Tetragonal CdCuO2 from first principles

CdCuO2 was built from CdSnO2 (P4mm; itself made from SnO by substitution) by replacing Sn by Cu.

How was it computed?
VASP relaxed the cell in rev-vdW-DF2, with PBE PAW potentials (O, Cu, Cd), a 520 eV cutoff, Gaussian smearing of 0.1 eV.

Computing times, on virtual CPUs of a shared server
Method | k-points | One run
rev-vdW-DF2 (VASP) | 9×9×9 | 96 s on 1 CPU
One run is the wall time to compute the 4-atom cell from scratch, at fixed geometry with those k-points, plus any analysis of its bands, orbitals and charges, which differs between methods.

The cell's proportions changed by 34% as it relaxed. A machine-learned potential finds that this structure, once disturbed, distorts and gains at least 36 meV per atom. The density of states is a broadened average over interpolated bands, and can be 20% or more from the value at the Fermi level itself. The Fermi velocity is from interpolated bands, which at times puts it 10 to 20% too low.

Where are the atoms?
The crystal is tetragonal (P4/mmm). Its primitive cell in POSCAR format:
CdCuO2
1.0
3.8642 0 0
0 3.8642 0
0 0 3.1323
O Cd Cu
2 1 1
Direct
0.5 0 0.125
0 0.5 0.125
0.5 0.5 0.625
0 0 0.125

What does the calculation predict?
Property | rev-vdW-DF2
Formation energy (eV/atom) | −0.841
Volume per atom (Å³) | 11.69
Density of states at E_F (states/eV per atom) | 0.19
Mean Fermi velocity (10⁵ m/s) | 6.1

It has no band gap in rev-vdW-DF2, and the states at the Fermi level are mainly Cu d and O p.